Relaxed structures: NbMoCN

A uniaxial stress strained NbMoCN along [0001]. Positive strain is tensile. The atoms and the rest of the lattice relaxed, so that the only stress is the imposed one.

NbMoCN (P3m1), relaxed in r2SCAN (VASP):
{"group": "P3m1", "cell": {"a": 2.955, "c": 5.537}, "sites": [["C", "1a", 0, 0, 0.01], ["Mo", "1b", "1/3", "2/3", 0.2462], ["N", "1a", 0, 0, 0.4902], ["Nb", "1c", "2/3", "1/3", 0.7537]]}

NbMoCN (P3m1), +0.5% uniaxial strain along [0001], relaxed in r2SCAN (VASP):
{"group": "P3m1", "cell": {"a": 2.952, "c": 5.565}, "sites": [["C", "1a", 0, 0, 0.0103], ["Mo", "1b", "1/3", "2/3", 0.2461], ["N", "1a", 0, 0, 0.4898], ["Nb", "1c", "2/3", "1/3", 0.7538]]}

NbMoCN (P3m1), +0.5% uniaxial strain along [0001], relaxed in PBEsol (Quantum ESPRESSO):
{"group": "P3m1", "cell": {"a": 2.936, "c": 5.493}, "sites": [["C", "1a", 0, 0, 0.0097], ["Mo", "1b", "1/3", "2/3", 0.2467], ["N", "1a", 0, 0, 0.4907], ["Nb", "1c", "2/3", "1/3", 0.7529]]}

NbMoCN (P3m1), +1% uniaxial strain along [0001], relaxed in r2SCAN (VASP):
{"group": "P3m1", "cell": {"a": 2.949, "c": 5.593}, "sites": [["C", "1a", 0, 0, 0.0106], ["Mo", "1b", "1/3", "2/3", 0.2461], ["N", "1a", 0, 0, 0.4895], ["Nb", "1c", "2/3", "1/3", 0.7538]]}

NbMoCN (P3m1), +1% uniaxial strain along [0001], relaxed in PBEsol (Quantum ESPRESSO):
{"group": "P3m1", "cell": {"a": 2.933, "c": 5.521}, "sites": [["C", "1a", 0, 0, 0.01], ["Mo", "1b", "1/3", "2/3", 0.2466], ["N", "1a", 0, 0, 0.4904], ["Nb", "1c", "2/3", "1/3", 0.7529]]}

NbMoCN (P3m1), +1.5% uniaxial strain along [0001], relaxed in r2SCAN (VASP):
{"group": "P3m1", "cell": {"a": 2.946, "c": 5.62}, "sites": [["C", "1a", 0, 0, 0.0109], ["Mo", "1b", "1/3", "2/3", 0.2461], ["N", "1a", 0, 0, 0.4892], ["Nb", "1c", "2/3", "1/3", 0.7538]]}

NbMoCN (P3m1), +1.5% uniaxial strain along [0001], relaxed in PBEsol (Quantum ESPRESSO):
{"group": "P3m1", "cell": {"a": 2.929, "c": 5.548}, "sites": [["C", "1a", 0, 0, 0.0103], ["Mo", "1b", "1/3", "2/3", 0.2466], ["N", "1a", 0, 0, 0.4901], ["Nb", "1c", "2/3", "1/3", 0.753]]}

NbMoCN (P3m1), +1.5% uniaxial strain along [0001], other dimensions held, relaxed in r2SCAN (VASP):
{"group": "P3m1", "cell": {"a": 2.955, "c": 5.62}, "sites": [["C", "1a", 0, 0, 0.0109], ["Mo", "1b", "1/3", "2/3", 0.2461], ["N", "1a", 0, 0, 0.4892], ["Nb", "1c", "2/3", "1/3", 0.7538]]}

NbMoCN (P3m1), +1.5% uniaxial strain along [0001], other dimensions held, relaxed in PBEsol (Quantum ESPRESSO):
{"group": "P3m1", "cell": {"a": 2.939, "c": 5.548}, "sites": [["C", "1a", 0, 0, 0.0102], ["Mo", "1b", "1/3", "2/3", 0.2465], ["N", "1a", 0, 0, 0.4902], ["Nb", "1c", "2/3", "1/3", 0.7531]]}
